Orthorhombic Cd3Cu5O8 from first principles

This crystal was built from Cd3Sn5O8 (Imm2; itself made from SnO by substitution) by replacing Sn by Cu.

How was it computed?
We optimised the atoms and lattice with plane-wave PBE+D3(BJ) in VASP, keeping the symmetry.

Computing times, on virtual CPUs of a shared server
Method | k-points | One run
PBE+D3(BJ) (VASP) | 6×6×6 | 6 min on 16 CPUs
One run is the wall time to compute the 16-atom cell from scratch, at fixed geometry with those k-points, plus any analysis of its bands, orbitals and charges, which differs between methods.

An atom moved by 0.9 Å as the cell relaxed, so its bonds may not be those that it was built with. The cell's proportions changed by 35% as it relaxed. A machine-learned potential finds that this structure, once disturbed, distorts and gains at least 49 meV per atom. The density of states is a broadened average over interpolated bands, and can be 20% or more from the value at the Fermi level itself. PBE+D3(BJ) often misses the gap of magnetic compounds like this one. The spins were started parallel, and another order may lie lower.

Where are the atoms?
The crystal is orthorhombic (Imm2). Its primitive cell in extended XYZ format, in Å:
16
Lattice="0 -5.6086 0 -5.5098 0 0 2.7549 -2.8043 -6.5696" pbc="T T T"
O -1.393 -4.31 -3.276
O -1.393 -6.907 -3.276
O -4.117 -6.907 -3.276
O -4.117 -4.31 -3.276
O -1.359 -4.218 -6.402
O -1.359 -7 -6.402
O 1.359 -7 -6.402
O 1.359 -4.218 -6.402
Cd 0 -5.609 -1.038
Cd 0 -2.804 -2.351
Cd -2.755 -2.804 -4.447
Cu -2.755 -5.609 -3.1
Cu 0 -5.609 -6.497
Cu -2.755 -5.609 -6.196
Cu 0 -5.609 -3.65
Cu 0 -2.804 -6.277

What does the calculation predict?
Method | Formation energy (eV/atom) | Spin moment per atom (μB) | Volume per atom (Å³) | Density of states within 0.4 eV of E_F (states/eV per atom)
PBE+D3(BJ) | −0.545 | 0.06 | 12.69 | 0.37

It has no band gap in PBE+D3(BJ), and the states at the Fermi level are mainly Cu d and O p.